Orthorhombic In5As3Sb2 from first principles

In5As3Sb2 was built from Ga5As3Sb2 (Imm2; itself made from GaAs by substitution) by replacing Ga by In.

We optimised the atoms and lattice with plane-wave PBE in VASP, keeping the symmetry. For comparison we relaxed it with the machine-learned potential SevenNet-0.

Computing times, on virtual CPUs of a shared server
Method | k-points | One run
PBE (VASP) | 6×6×6 | 4.7 min on 2 CPUs
SevenNet-0 | n/a | under 1 s on 1 CPU
One run is the wall time to compute the 10-atom cell from scratch, at fixed geometry with those k-points, plus any analysis of its bands, orbitals and charges, which differs between methods.

Property | Method and value
Formation energy (eV/atom) | PBE gives −0.181, SevenNet-0 gives −0.176
Volume per atom (Å³) | PBE gives 32.24, SevenNet-0 gives 32.26
Bulk modulus (GPa) | SevenNet-0 gives 39

It has no band gap in PBE.

The measured band gap is 0.12 eV at 13 K (quoted by Lin et al., 2015; on samples of about this composition whose sites are disordered), while PBE gives 0.00 eV.

At 0 K, SevenNet-0 finds no imaginary vibration in a supercell of 80 atoms.

The crystal is orthorhombic (Imm2). Its primitive cell in extended XYZ format, in Å:
10
Lattice="-4.5078 0 0 0 0 -6.3454 2.2539 -11.2725 -3.1727" pbc="T T T"
In 0 -9.145 -6.272
In 0 0 -6.266
In -2.254 -2.127 -3.099
In 0 -4.357 -6.464
In -2.254 -6.916 -3.291
As -2.254 -9.151 -4.763
As -2.254 0 -4.747
As 0 -2.121 -1.59
Sb -2.254 -4.459 -4.757
Sb 0 -6.814 -7.929